Relaxed structures from a DFT study of Sb on Cu's site in Cu2O (Pn-3m)

They can include metastable forms and reference structures, such as a clean host or a free molecule. Learned potentials proposed many of the starting structures, and made any amorphous part.

A periodic cell (Cu79O40Sb, charge -1, atomic moments summing to 0.9 μB), relaxed in r2SCAN:
120
Lattice="4.2466 8.4931 8.4931 8.4931 -4.2466 8.4931 4.2466 8.4931 -8.4931" pbc="T T T"
Cu 6.397 6.34 -4.295
Cu 4.204 8.407 -4.24
Cu 6.455 10.74 -4.235
O 5.289 9.593 -3.315
O 5.307 5.322 -3.215
Cu 8.4 6.43 -2.191
Cu 6.314 8.545 -2.2
Cu 8.427 10.699 -2.161
Cu 2.052 4.103 -2.054
Cu 6.339 4.247 -2.134
Cu 4.213 6.325 -2.126
O 7.345 7.48 -1.105
O 3.099 3.041 -0.975
O 7.462 11.761 -1.007
Cu 4.21 4.168 0.001
Cu 8.435 4.214 0.027
Cu 10.521 6.344 -0.017
Cu 6.32 6.379 -0.04
Cu 4.218 8.415 -0.022
Cu 8.443 8.476 -0.013
Cu 10.579 10.531 0.023
Cu 6.385 10.632 -0.033
Sb 0.331 0.319 0.07
Cu 8.503 12.768 0.131
Cu 2.244 2.304 0.508
O 5.306 5.261 1.015
O 5.311 9.52 0.966
O 5.25 1.089 1.072
O 9.507 5.237 1.105
O 9.515 9.48 1.094
O 9.53 13.771 1.258
Cu 12.251 6.255 1.755
Cu 8.751 15.537 1.776
O 1.436 1.885 2.119
Cu 8.535 2.117 2.113
Cu 6.404 4.239 2.094
Cu 4.256 6.324 2.1
Cu 8.464 6.333 2.138
Cu 6.367 8.503 2.081
Cu 8.485 10.6 2.132
Cu 6.361 12.717 2.105
Cu 4.341 2.239 2.225
Cu 10.618 4.174 2.186
Cu 2.248 4.315 2.231
Cu 10.592 8.426 2.155
Cu 10.601 12.631 2.188
Cu 2.212 0.23 2.386
O 3.231 -1.16 3.091
O 11.661 3.028 3.236
O 7.467 3.18 3.176
O 11.683 7.404 3.213
O 7.43 7.458 3.162
O 11.72 11.539 3.164
O 7.424 11.678 3.185
O 3.405 3.383 3.361
Cu 8.473 -0.08 4.216
Cu 4.22 -0.025 4.167
Cu 6.343 2.15 4.208
Cu 8.536 4.22 4.247
Cu 4.284 8.501 4.215
Cu 12.758 8.468 4.246
Cu 6.374 10.589 4.223
Cu 12.713 12.701 4.18
Cu 10.632 1.971 4.298
Cu 10.64 6.334 4.267
Cu 6.417 6.481 4.342
Cu 8.47 8.491 4.278
Cu 10.613 10.553 4.254
Cu 8.488 12.699 4.28
Cu 4.421 4.424 4.432
O 5.191 1.136 5.224
O 13.691 13.878 5.198
O 9.526 0.926 5.339
O 9.592 5.259 5.331
O 5.331 9.544 5.301
O 13.8 9.559 5.304
O 9.536 9.539 5.351
O 5.414 5.497 5.528
Cu 8.371 -2.095 6.207
Cu 6.217 0.051 6.288
Cu 12.757 6.377 6.301
Cu 14.728 12.82 6.28
Cu 8.454 2.007 6.367
Cu 10.616 4.15 6.387
Cu 8.531 6.306 6.411
Cu 4.162 6.494 6.436
Cu 6.379 8.442 6.409
Cu 10.614 8.467 6.391
Cu 14.881 8.535 6.39
Cu 8.43 10.531 6.433
Cu 12.729 10.616 6.359
Cu 6.397 4.288 6.504
O 7.251 -1.066 7.294
O 7.403 3.066 7.435
O 11.719 7.411 7.418
O 11.641 11.659 7.417
O 15.797 11.858 7.412
O 11.62 3.063 7.484
O 7.446 7.329 7.479
Cu 8.373 -0.128 8.443
Cu 10.648 6.314 8.439
Cu 10.558 1.962 8.511
Cu 8.485 4.144 8.466
Cu 8.508 8.434 8.505
Cu 12.776 8.49 8.469
Cu 10.581 10.593 8.485
Cu 14.812 10.699 8.455
Cu 6.417 6.221 8.595
O 9.518 0.843 9.542
O 9.601 5.207 9.474
O 13.838 9.56 9.525
Cu 8.53 6.271 10.525
Cu 12.741 6.333 10.523
Cu 8.509 1.968 10.585
Cu 10.657 4.185 10.574
Cu 10.595 8.494 10.556
O 11.679 7.408 11.572
O 11.717 3.166 11.674
Cu 10.581 6.395 12.65
Cu 10.625 2.126 12.736

A periodic cell (Cu79O40Sb, charge +1, atomic moments summing to 0.8 μB), relaxed in r2SCAN:
120
Lattice="4.2466 8.4931 8.4931 8.4931 -4.2466 8.4931 4.2466 8.4931 -8.4931" pbc="T T T"
Cu 6.385 6.361 -4.243
Cu 4.253 8.481 -4.209
Cu 6.392 10.629 -4.216
O 5.292 5.314 -3.212
O 5.327 9.551 -3.172
Cu 6.348 12.696 -2.153
Cu 6.342 4.242 -2.149
Cu 4.247 6.373 -2.137
Cu 8.457 6.368 -2.135
Cu 6.375 8.493 -2.097
Cu 8.501 10.579 -2.132
O 3.219 3.229 -1.125
O 7.422 11.64 -1.094
O 7.416 7.407 -1.043
Cu 6.365 2.132 0.006
Cu 8.441 4.238 -0.002
Cu 4.265 4.273 -0.036
Cu 10.642 6.312 0.022
Cu 6.351 6.357 0.022
Cu 8.474 8.483 -0.007
Cu 6.37 10.592 -0.015
Cu 8.496 12.693 -0.044
Cu 2.283 2.284 0.132
O 9.529 9.562 1.029
O 9.522 13.819 0.983
O 5.332 1.071 1.09
O 5.291 5.301 1.082
O 9.515 5.285 1.057
O 5.293 9.56 1.054
O 1.258 1.275 1.27
Cu 8.498 14.921 2.047
Cu 4.283 2.154 2.145
Cu 6.372 4.249 2.127
Cu 10.612 4.236 2.121
Cu 4.216 6.366 2.12
Cu 8.464 6.373 2.099
Cu 6.353 8.509 2.118
Cu 10.562 8.52 2.124
Cu 8.476 10.615 2.101
Cu 10.577 12.776 2.07
Cu 8.491 2.13 2.152
Cu 6.356 12.709 2.154
Cu 2.281 0.147 2.292
Cu 12.841 6.522 2.285
O 11.609 11.696 3.141
O 3.248 -1.086 3.235
O 3.187 3.198 3.193
O 7.431 3.198 3.195
O 11.707 3.191 3.19
O 7.428 7.454 3.163
O 11.589 7.473 3.217
O 7.433 11.654 3.196
Cu 10.647 2.12 4.237
Cu 4.29 4.229 4.225
Cu 8.509 4.24 4.247
Cu 6.411 6.371 4.231
Cu 8.476 8.497 4.243
Cu 6.339 10.608 4.242
Cu 10.585 10.617 4.221
Cu 8.479 12.736 4.241
Cu 12.672 12.758 4.196
Cu 4.31 -0.024 4.293
Cu 8.497 -0.004 4.25
Cu 6.401 2.115 4.265
Cu 10.571 6.366 4.258
Cu 12.682 8.509 4.266
O 5.372 1.041 5.344
O 9.551 1.079 5.285
O 5.392 5.261 5.27
O 9.556 5.283 5.327
O 5.277 9.541 5.291
O 9.552 9.54 5.295
O 13.783 9.54 5.301
O 13.732 13.82 5.256
Cu 4.14 6.211 6.202
Cu 14.698 12.587 6.199
Cu 10.624 0.023 6.328
Cu 8.495 10.61 6.338
Cu 8.488 -2.185 6.432
Cu 6.405 -0.044 6.41
Cu 8.511 2.119 6.381
Cu 6.42 4.215 6.364
Cu 10.628 4.227 6.373
Cu 8.522 6.368 6.392
Cu 12.761 6.371 6.373
Cu 6.378 8.503 6.362
Cu 10.607 8.487 6.365
Cu 12.694 10.591 6.353
O 15.725 11.459 7.215
O 11.688 3.174 7.434
O 11.69 7.439 7.412
O 7.473 7.46 7.433
O 11.648 11.676 7.408
O 7.463 -1.085 7.495
O 7.456 3.169 7.454
Cu 14.7 10.453 8.356
Cu 8.486 0.038 8.526
Cu 6.366 2.116 8.482
Cu 10.609 2.142 8.502
Cu 12.736 4.243 8.493
Cu 8.509 4.252 8.49
Cu 6.344 6.428 8.461
Cu 10.629 6.382 8.469
Cu 8.544 8.509 8.493
Cu 12.714 8.473 8.525
O 9.563 5.33 9.53
O 9.554 1.094 9.578
O 13.764 9.512 9.614
Cu 10.624 0.037 10.639
Cu 8.475 2.157 10.615
Cu 10.604 4.246 10.587
Cu 8.524 6.37 10.623
Cu 12.735 6.36 10.627
Cu 10.636 8.497 10.642
O 11.644 3.181 11.664
O 11.686 7.418 11.7
Cu 10.577 2.103 12.705
Cu 12.724 4.252 12.693
Cu 10.594 6.372 12.732
Sb 12.739 4.247 16.98

A periodic cell (Cu35O18Sb, charge -2), relaxed in r2SCAN:
54
Lattice="0 -4.2466 -8.4931 -8.4931 0 4.2466 -4.2466 8.4931 0" pbc="T T T"
O -3.159 1.037 -7.319
Cu -4.223 -2.11 -6.459
Cu -5.814 4.463 -6.518
Cu -2.113 -0.059 -6.303
Cu -4.317 2.072 -6.249
O -5.249 -0.979 -5.46
O -9.637 3.176 -5.416
O -1.061 -1.024 -5.156
O -5.48 3.078 -5.178
Cu -8.689 -0.076 -4.43
Cu -4.248 0.019 -4.288
Cu -10.654 2.072 -4.283
Cu -8.604 4.185 -4.303
Cu -4.354 4.206 -4.258
Cu -2.166 -2.156 -4.234
Cu -6.142 -1.937 -4.189
Cu -6.547 2.009 -4.191
Cu -2.227 2.055 -4.245
Sb -12.488 4.263 -4.08
O -7.59 0.832 -3.253
O -7.529 5.247 -3.268
O -3.255 1.032 -3.127
O -6.94 -2.811 -2.8
Cu -4.352 6.311 -2.254
Cu -2.222 -0.125 -2.163
Cu -8.547 1.95 -2.163
Cu -4.336 2.156 -2.175
Cu -6.419 4.275 -2.177
Cu -4.198 -2.091 -2.139
Cu -6.365 0.014 -2.134
Cu -8.382 -2.006 -1.943
Cu -10.302 4.364 -1.918
O -5.204 -0.955 -1.071
O -5.24 3.344 -1.123
O -5.412 7.288 -1.134
O -9.519 2.991 -1.013
Cu -6.323 2.263 -0.102
Cu -6.518 6.274 -0.107
Cu -8.443 0.105 0.033
Cu -8.476 4.148 -0.043
Cu -4.197 4.343 0.005
Cu -10.582 6.512 -0.031
Cu -4.212 0.093 0.057
Cu -1.521 1.944 0.239
O -11.731 5.388 0.873
O -7.417 1.294 0.971
O -7.53 5.281 1.036
O -3.118 1.09 1.087
Cu -6.355 0.143 2.011
Cu -10.724 4.326 1.986
Cu -6.37 4.304 2.049
Cu -8.626 6.316 2.065
Cu -8.327 1.797 2.643
O -9.743 3.169 2.953

A periodic cell (Cu79O40Sb, charge -1, atomic moments summing to 0.8 μB), relaxed in r2SCAN:
120
Lattice="4.2466 8.4931 8.4931 8.4931 -4.2466 8.4931 4.2466 8.4931 -8.4931" pbc="T T T"
Sb 4.225 8.359 -8.329
Cu 6.404 6.354 -4.198
Cu 6.415 10.688 -4.249
O 5.318 9.595 -3.243
O 5.347 5.355 -3.079
Cu 2.157 4.309 -2.133
Cu 4.238 6.4 -2.052
Cu 8.497 6.444 -2.101
Cu 6.359 8.555 -2.147
Cu 8.47 10.709 -2.118
Cu 6.411 4.278 -2.042
O 3.263 3.252 -1.13
O 7.412 7.509 -1.071
O 7.46 11.78 -1.021
Cu 10.664 6.414 -0.095
Cu 6.371 2.139 0.029
Cu 4.284 4.297 -0.015
Cu 6.369 6.455 0.011
Cu 8.517 8.528 -0.021
Cu 6.394 10.687 -0.009
Cu 2.298 2.26 0.071
Cu 8.52 4.302 0.065
Cu 8.57 12.766 0.074
O 5.294 1.059 1.027
O 9.613 9.548 1.034
O 5.319 9.617 1.019
O 5.293 5.395 1.058
O 9.625 5.374 1.066
O 9.656 13.797 1.139
O 1.369 1.268 1.298
Cu 4.292 2.17 2.116
Cu 2.143 4.255 2.118
Cu 10.71 4.257 2.114
Cu 6.368 4.354 2.116
Cu 8.536 6.425 2.093
Cu 10.625 8.455 2.099
Cu 6.406 8.574 2.067
Cu 8.597 10.629 2.11
Cu 10.723 12.712 2.148
Cu 8.438 2.162 2.223
Cu 4.245 6.418 2.167
Cu 6.429 12.759 2.201
Cu 2.376 0.123 2.29
Cu 12.894 6.466 2.276
Cu 8.521 14.745 2.289
O 7.471 7.517 3.119
O 3.281 -1.149 3.238
O 3.258 3.258 3.198
O 7.409 3.309 3.206
O 11.622 7.393 3.21
O 11.774 11.647 3.215
O 7.599 11.735 3.173
O 11.646 3.123 3.293
Cu 8.452 0.045 4.23
Cu 6.33 2.232 4.231
Cu 4.314 4.341 4.229
Cu 6.404 6.515 4.225
Cu 8.504 8.544 4.239
Cu 12.688 8.47 4.248
Cu 6.401 10.768 4.172
Cu 4.277 0.015 4.256
Cu 12.721 4.217 4.293
Cu 8.496 4.309 4.286
Cu 10.588 6.332 4.287
Cu 10.692 10.6 4.264
Cu 8.583 12.805 4.29
Cu 12.771 12.754 4.289
Cu 10.571 2.127 4.373
O 5.27 9.805 5.208
O 5.263 1.173 5.283
O 5.367 5.427 5.273
O 13.739 9.537 5.299
O 9.602 9.555 5.306
O 13.793 13.877 5.323
O 9.47 1.055 5.373
O 9.545 5.318 5.401
Cu 6.349 8.67 6.241
Cu 6.361 0.069 6.265
Cu 4.081 6.256 6.276
Cu 12.764 6.383 6.347
Cu 8.547 10.639 6.336
Cu 14.717 12.634 6.305
Cu 8.431 2.163 6.403
Cu 10.6 4.232 6.439
Cu 6.372 4.367 6.379
Cu 8.467 6.444 6.379
Cu 10.624 8.469 6.376
Cu 14.827 8.504 6.374
Cu 12.711 10.613 6.399
Cu 8.461 -2.711 6.867
O 7.438 -1.035 7.225
O 7.359 7.539 7.342
O 15.593 11.375 7.315
O 7.397 3.277 7.435
O 11.691 7.408 7.426
O 11.648 3.178 7.518
O 11.713 11.703 7.51
Cu 8.448 -0.021 8.363
Cu 8.479 8.521 8.419
Cu 10.576 2.082 8.532
Cu 6.381 2.169 8.485
Cu 8.509 4.254 8.512
Cu 12.739 4.275 8.504
Cu 10.639 6.345 8.492
Cu 6.284 6.498 8.471
Cu 14.586 10.413 8.486
Cu 12.686 8.44 8.574
O 9.5 0.966 9.518
O 9.617 5.26 9.563
O 13.671 9.46 9.745
Cu 8.525 2.06 10.622
Cu 8.567 6.316 10.629
Cu 12.751 6.398 10.611
Cu 10.596 8.489 10.586
Cu 10.662 4.229 10.668
O 11.668 7.454 11.66
O 11.707 3.202 11.776
Cu 12.755 4.386 12.728
Cu 10.589 6.411 12.713
Cu 10.6 2.12 12.779

A periodic cell (Cu35O18Sb, charge -1, atomic moments summing to 0.8 μB), relaxed in r2SCAN:
54
Lattice="0 -4.2466 -8.4931 -8.4931 0 4.2466 -4.2466 8.4931 0" pbc="T T T"
O -3.162 1.014 -7.427
Cu -4.224 -2.14 -6.402
Cu -2.144 -0.054 -6.377
Cu -4.209 2.196 -6.444
Cu -6.277 4.245 -6.419
O -5.234 -1.016 -5.378
O -1.12 -1.061 -5.258
O -9.533 3.215 -5.315
O -5.276 3.175 -5.285
Cu -8.529 0.045 -4.265
Cu -4.241 0.075 -4.296
Cu -10.666 2.154 -4.276
Cu -8.461 4.234 -4.268
Sb -8.484 -4.244 -4.246
Cu -2.16 -2.167 -4.239
Cu -6.362 2.142 -4.25
Cu -2.123 2.122 -4.246
Cu -4.209 4.226 -4.242
Cu -6.17 -1.966 -4.136
O -7.417 1.059 -3.221
O -3.238 1.135 -3.195
O -7.44 5.266 -3.168
O -7.163 -2.929 -2.957
Cu -2.311 -0.123 -2.251
Cu -4.364 6.225 -2.268
Cu -6.363 0.042 -2.121
Cu -8.458 2.088 -2.135
Cu -4.282 2.161 -2.109
Cu -6.369 4.206 -2.128
Cu -8.489 6.368 -2.126
Cu -8.37 -1.976 -1.979
Cu -10.425 4.373 -1.993
O -5.563 7.188 -1.289
O -5.29 -1.021 -1.083
O -9.504 3.111 -1.049
O -5.32 3.19 -1.024
Cu -6.558 6.22 -0.117
Cu -8.526 0.021 -0.007
Cu -4.269 0.011 0.018
Cu -6.372 2.103 0.001
Cu -2.067 2.098 0.026
Cu -8.495 4.172 0.046
Cu -4.206 4.205 0.016
Cu -10.573 6.415 -0.01
O -7.455 1.068 1.037
O -11.615 5.31 1.009
O -3.194 1.03 1.065
O -7.497 5.265 1.121
Cu -6.368 4.246 2.119
Cu -10.59 4.303 2.127
Cu -6.442 -0.001 2.16
Cu -8.519 2.048 2.199
Cu -8.506 6.385 2.151
O -9.57 3.234 3.176

A periodic cell (Cu79O40Sb, charge -1, atomic moments summing to 0.9 μB), relaxed in r2SCAN:
120
Lattice="4.2466 8.4931 8.4931 8.4931 -4.2466 8.4931 4.2466 8.4931 -8.4931" pbc="T T T"
Cu 6.4 10.617 -4.259
Cu 6.411 6.357 -4.233
Cu 4.241 8.469 -4.205
O 5.326 9.556 -3.195
O 5.374 5.302 -3.131
Cu 2.121 4.2 -2.076
Cu 6.436 4.214 -2.092
Cu 4.311 6.369 -2.073
Cu 8.53 6.354 -2.13
Cu 6.391 8.491 -2.135
Cu 8.448 10.735 -2.128
O 7.45 7.419 -1.076
O 7.413 11.824 -1.06
O 3.231 3.176 -1.019
Cu 8.487 8.556 -0.068
Cu 4.264 4.281 0.037
Cu 8.521 4.263 0.014
Cu 6.374 6.396 0.021
Cu 10.595 6.423 -0.049
Cu 4.303 8.53 0.036
Cu 6.395 10.705 -0.011
Cu 8.529 12.823 0.041
Cu 2.167 2.148 0.08
O 5.317 1.1 1.034
O 9.531 9.679 0.952
O 1.062 1.048 1.075
O 5.277 5.387 1.113
O 9.56 5.358 1.081
O 5.369 9.618 1.067
O 9.703 13.777 1.119
Cu 8.53 2.113 2.009
Cu 10.488 8.5 1.98
Cu 4.27 2.159 2.121
Cu 2.16 4.236 2.117
Cu 10.607 4.224 2.138
Cu 6.376 4.268 2.079
Cu 8.417 6.33 2.146
Cu 12.663 6.329 2.067
Cu 8.504 10.718 2.065
Cu 6.423 12.825 2.055
Cu 8.485 14.821 2.132
Cu 2.143 0.031 2.172
Cu 4.216 6.421 2.216
Cu 6.35 8.5 2.153
Cu 10.714 12.696 2.181
O 11.433 7.313 3.008
O 7.43 3.138 3.083
O 3.215 -1.084 3.169
O 3.239 3.22 3.216
O 7.314 7.347 3.222
O 11.738 11.614 3.248
O 7.477 11.783 3.153
O 11.664 3.158 3.259
Cu 12.512 8.326 4.071
Cu 4.235 0.026 4.227
Cu 8.478 -0.021 4.25
Cu 6.333 2.147 4.179
Cu 8.507 4.143 4.181
Cu 10.492 6.24 4.16
Cu 8.383 8.448 4.245
Cu 6.416 10.685 4.166
Cu 10.625 2.089 4.321
Cu 4.171 4.364 4.342
Cu 10.632 10.558 4.273
Cu 12.809 12.696 4.289
Cu 8.549 12.792 4.254
Cu 6.157 6.463 4.364
O 13.611 9.328 5.096
O 5.377 9.644 5.243
O 9.546 1.005 5.345
O 5.232 1.166 5.277
O 9.539 5.167 5.304
O 9.491 9.506 5.264
O 13.855 13.779 5.334
O 5.058 5.519 5.504
Cu 3.509 6.282 6.239
Cu 14.732 8.374 6.228
Cu 8.441 -2.066 6.298
Cu 6.335 0.136 6.331
Cu 8.46 2.147 6.303
Cu 8.537 6.309 6.334
Cu 10.605 8.492 6.336
Cu 6.474 8.55 6.303
Cu 12.744 10.499 6.293
Cu 10.654 4.176 6.381
Cu 6.231 4.419 6.413
Cu 12.754 6.374 6.364
Cu 8.485 10.59 6.367
Cu 15.171 13.081 6.615
O 14.633 11.187 6.835
O 7.408 3.294 7.291
O 7.388 -0.943 7.376
O 7.536 7.43 7.367
O 11.673 7.436 7.412
O 11.774 11.642 7.418
O 11.747 3.19 7.487
Sb 4.313 8.146 8.104
Cu 8.488 0.051 8.444
Cu 6.354 2.237 8.374
Cu 8.489 4.272 8.421
Cu 8.568 8.495 8.44
Cu 12.785 8.506 8.429
Cu 10.667 2.123 8.521
Cu 6.499 6.357 8.497
Cu 10.638 6.352 8.479
Cu 10.663 10.619 8.46
Cu 15.203 10.853 8.759
O 13.868 9.589 9.437
O 9.581 1.041 9.535
O 9.578 5.268 9.526
Cu 8.536 2.097 10.624
Cu 10.607 4.229 10.644
Cu 8.514 6.35 10.579
Cu 12.754 6.404 10.607
Cu 10.601 8.505 10.589
O 11.65 7.439 11.657
O 11.614 3.198 11.786
Cu 10.463 1.989 12.618
Cu 10.619 6.367 12.747
Cu 12.719 4.317 12.77

A periodic cell (Cu35O18Sb, charge +2), relaxed in HSE06:
54
Lattice="0 -4.2466 -8.4931 -8.4931 0 4.2466 -4.2466 8.4931 0" pbc="T T T"
O -3.198 1.116 -7.515
Cu -4.204 -2.135 -6.411
Cu -6.363 0.004 -6.372
Cu -2.179 0.053 -6.411
Cu -4.217 2.184 -6.437
Cu -6.303 4.255 -6.414
O -5.252 -1.048 -5.377
O -1.154 -1.012 -5.328
O -5.227 3.242 -5.345
O -9.519 3.263 -5.275
Cu -4.249 0.065 -4.319
Cu -10.623 2.209 -4.27
Cu -6.302 2.178 -4.291
Sb -8.471 -4.235 -4.24
Cu -2.142 -2.102 -4.236
Cu -8.468 0.044 -4.235
Cu -4.17 4.246 -4.22
Cu -8.418 4.282 -4.214
Cu -6.21 -2.001 -4.141
O -7.381 1.128 -3.24
O -3.244 1.122 -3.209
O -7.381 5.323 -3.127
O -7.244 -3.011 -3
Cu -2.269 -0.09 -2.242
Cu -4.331 6.235 -2.217
Cu -4.243 -2.107 -2.107
Cu -6.38 0.046 -2.144
Cu -8.432 2.125 -2.128
Cu -4.296 2.132 -2.109
Cu -6.345 4.225 -2.08
Cu -8.392 -1.97 -2.006
Cu -10.451 4.354 -1.983
O -5.465 7.288 -1.22
O -5.348 -1.043 -1.083
O -9.489 3.125 -1.024
O -5.34 3.136 -0.996
Cu -6.506 6.272 -0.09
Cu -8.555 0.008 -0.013
Cu -4.29 -0.007 -0.009
Cu -10.613 2.123 0.006
Cu -2.072 2.058 0.03
Cu -4.243 4.222 -0.015
Cu -10.587 6.366 0.012
Cu -6.415 2.081 0.055
Cu -8.479 4.187 0.077
O -3.173 1.008 1.04
O -7.484 1.005 1.105
O -11.579 5.271 1.096
O -7.473 5.304 1.128
Cu -6.399 0.005 2.176
Cu -8.49 2.073 2.192
Cu -10.543 4.206 2.169
Cu -8.502 6.398 2.173
O -9.508 3.149 3.262

A periodic cell (Cu35O18Sb, charge +1, net moment 1 μB), relaxed in HSE06:
54
Lattice="0 -4.2466 -8.4931 -8.4931 0 4.2466 -4.2466 8.4931 0" pbc="T T T"
O -3.196 1.095 -7.504
Cu -4.228 -2.134 -6.392
Cu -6.362 0.005 -6.371
Cu -2.176 0.04 -6.405
Cu -4.214 2.186 -6.447
Cu -6.31 4.256 -6.4
O -5.262 -1.038 -5.361
O -1.158 -1.01 -5.308
O -9.496 3.246 -5.293
O -5.221 3.228 -5.337
Cu -4.252 0.07 -4.31
Cu -10.608 2.184 -4.276
Cu -6.306 2.174 -4.291
Sb -8.476 -4.234 -4.239
Cu -2.147 -2.115 -4.235
Cu -8.475 0.049 -4.236
Cu -4.167 4.243 -4.229
Cu -8.423 4.271 -4.226
Cu -6.213 -2.001 -4.131
O -7.378 1.121 -3.238
O -3.244 1.129 -3.207
O -7.394 5.312 -3.133
O -7.228 -2.986 -2.964
Cu -2.275 -0.09 -2.242
Cu -4.322 6.226 -2.24
Cu -4.241 -2.108 -2.109
Cu -6.374 0.049 -2.137
Cu -8.432 2.122 -2.134
Cu -4.294 2.136 -2.104
Cu -6.349 4.222 -2.09
Cu -8.398 -1.961 -1.988
Cu -10.442 4.352 -1.984
O -5.479 7.259 -1.258
O -5.332 -1.033 -1.082
O -9.484 3.121 -1.026
O -5.345 3.141 -1
Cu -6.501 6.271 -0.101
Cu -8.556 0.012 -0.004
Cu -4.287 0.002 0.003
Cu -10.611 2.124 0.006
Cu -2.098 2.084 0.037
Cu -4.24 4.214 -0.012
Cu -10.579 6.382 0.01
Cu -6.413 2.085 0.055
Cu -8.473 4.185 0.07
O -7.491 1.021 1.1
O -3.202 1.022 1.062
O -11.569 5.27 1.074
O -7.461 5.298 1.114
Cu -6.394 0.003 2.166
Cu -8.495 2.071 2.205
Cu -10.546 4.219 2.163
Cu -8.48 6.396 2.157
O -9.515 3.167 3.254

A periodic cell (Cu35O18Sb, net moment 2 μB), relaxed in HSE06:
54
Lattice="0 -4.2466 -8.4931 -8.4931 0 4.2466 -4.2466 8.4931 0" pbc="T T T"
O -3.173 1.044 -7.454
Cu -4.219 -2.129 -6.399
Cu -2.14 -0.004 -6.379
Cu -4.228 2.166 -6.429
Cu -6.309 4.238 -6.401
O -5.245 -1.027 -5.373
O -1.123 -1.037 -5.27
O -9.549 3.211 -5.314
O -5.281 3.178 -5.296
Cu -4.243 0.062 -4.298
Cu -6.354 2.132 -4.255
Cu -10.653 2.162 -4.269
Cu -8.473 4.237 -4.26
Sb -8.488 -4.243 -4.247
Cu -2.156 -2.147 -4.245
Cu -8.505 0.029 -4.249
Cu -2.122 2.122 -4.247
Cu -4.211 4.227 -4.249
Cu -6.2 -1.984 -4.149
O -7.41 1.064 -3.212
O -3.237 1.127 -3.202
O -7.438 5.277 -3.177
O -7.197 -2.955 -2.968
Cu -4.343 6.23 -2.26
Cu -2.284 -0.104 -2.248
Cu -4.242 -2.124 -2.125
Cu -6.358 0.031 -2.122
Cu -8.453 2.096 -2.131
Cu -4.282 2.15 -2.116
Cu -6.373 4.217 -2.127
Cu -8.389 -1.981 -1.988
Cu -10.449 4.351 -1.999
O -5.532 7.207 -1.278
O -5.292 -1.031 -1.074
O -9.501 3.117 -1.045
O -5.323 3.185 -1.034
Cu -6.532 6.234 -0.101
Cu -8.523 0.021 0
Cu -4.257 0.009 0.01
Cu -6.38 2.115 0.007
Cu -2.079 2.088 0.019
Cu -8.493 4.184 0.047
Cu -4.227 4.221 0
Cu -10.576 6.396 -0.005
O -7.452 1.068 1.048
O -11.611 5.287 1.02
O -3.18 1.037 1.063
O -7.489 5.274 1.118
Cu -6.418 0.009 2.147
Cu -6.368 4.247 2.12
Cu -10.593 4.253 2.129
Cu -8.512 6.375 2.147
Cu -8.504 2.081 2.183
O -9.559 3.206 3.204

A periodic cell (Cu35O18Sb, charge -1, net moment 1 μB), relaxed in HSE06:
54
Lattice="0 -4.2466 -8.4931 -8.4931 0 4.2466 -4.2466 8.4931 0" pbc="T T T"
O -3.153 0.974 -7.266
Cu -4.187 2.613 -6.799
Cu -4.153 -2.126 -6.381
Cu -2.089 -0.087 -6.265
Cu -6.29 4.118 -6.267
O -5.198 -0.955 -5.446
O -9.644 3.151 -5.275
O -1.045 -1.123 -5.181
O -5.29 2.985 -5.185
Cu -8.562 -0.027 -4.264
Cu -4.215 0.081 -4.301
Cu -4.247 4.16 -4.259
Cu -2.159 -2.216 -4.217
Cu -6.137 -1.904 -4.216
Cu -6.405 2.005 -4.159
Cu -10.678 2.069 -4.168
Cu -8.548 4.187 -4.247
O -3.23 1.144 -3.187
O -7.516 5.252 -3.178
O -7.492 0.951 -3.14
O -7.111 -2.871 -3.025
Cu -4.343 6.252 -2.272
Cu -2.276 -0.082 -2.244
Cu -4.244 -2.1 -2.098
Cu -6.336 0.02 -2.058
Cu -8.504 2.062 -2.105
Cu -4.248 2.198 -2.1
Cu -6.399 4.24 -2.131
Cu -8.36 -2.005 -2.009
Cu -10.471 4.365 -2.025
O -5.541 7.212 -1.294
O -9.523 3.146 -1.052
O -5.221 -0.98 -0.999
O -5.26 3.293 -1.047
Cu -6.509 6.272 -0.067
Cu -8.455 0.013 0.025
Cu -10.608 2.142 0.014
Cu -2.007 2.051 0.042
Cu -6.305 2.183 -0.041
Cu -8.511 4.233 0.023
Cu -10.561 6.427 0.001
Cu -4.166 0.03 0.099
Cu -4.185 4.266 0.078
O -11.663 5.307 0.947
O -7.37 1.13 0.985
O -7.518 5.319 1.115
O -3.064 1.008 1.172
Cu -8.49 2.168 2.064
Cu -10.654 4.294 2.088
Cu -6.383 4.282 2.086
Cu -6.446 0.025 2.172
Cu -8.562 6.373 2.177
O -9.614 3.219 3.124
Sb -8.47 0.105 4.17

A periodic cell (Cu35O18Sb, charge -2), relaxed in HSE06:
54
Lattice="0 -4.2466 -8.4931 -8.4931 0 4.2466 -4.2466 8.4931 0" pbc="T T T"
O -3.23 0.965 -7.344
O -3.123 -3.083 -7.218
Cu -4.019 2.687 -6.649
Cu -4.342 -2.131 -6.268
Cu -2.16 -0.087 -6.318
Cu -6.362 4.174 -6.226
O -5.472 -1.085 -5.294
O -9.531 3.033 -5.313
O -1.089 -1.099 -5.236
O -5.363 2.987 -5.184
Cu -8.606 -0.14 -4.369
Cu -4.332 -0.025 -4.299
Cu -4.325 4.204 -4.277
Cu -2.184 -2.153 -4.216
Cu -6.435 1.911 -4.194
Cu -10.641 2 -4.218
Cu -8.535 4.146 -4.239
Sb -8.211 -3.951 -4.102
Cu -6.263 -1.979 -3.879
O -3.231 1.061 -3.298
O -7.491 0.778 -3.211
O -7.507 5.265 -3.181
Cu -8.893 -2.291 -2.36
O -6.888 -2.451 -2.221
Cu -2.166 0.036 -2.206
Cu -8.469 1.935 -2.192
Cu -4.232 2.127 -2.183
Cu -6.382 4.238 -2.159
Cu -4.294 6.443 -2.206
Cu -4.149 -2.055 -2.058
Cu -6.277 -0.017 -2.039
Cu -10.436 4.38 -1.9
O -9.438 3.041 -1.113
O -5.272 3.211 -1.12
O -5.318 7.53 -1.116
O -5.065 -0.902 -0.935
Cu -10.61 2.074 -0.094
Cu -6.314 2.111 -0.074
Cu -8.42 4.18 -0.077
Cu -6.341 6.415 -0.065
Cu -8.458 -0.024 -0.019
Cu -2.083 2.115 -0.025
Cu -4.234 4.221 0.007
Cu -10.556 6.499 -0.044
Cu -4.093 0.132 0.169
O -11.777 5.426 0.892
O -7.367 1.057 0.986
O -7.388 5.305 0.954
Cu -10.73 4.346 1.937
Cu -8.536 2.104 1.994
Cu -6.446 4.211 2.073
Cu -8.456 6.308 2.067
Cu -6.37 -0.041 2.162
O -9.704 3.214 2.93
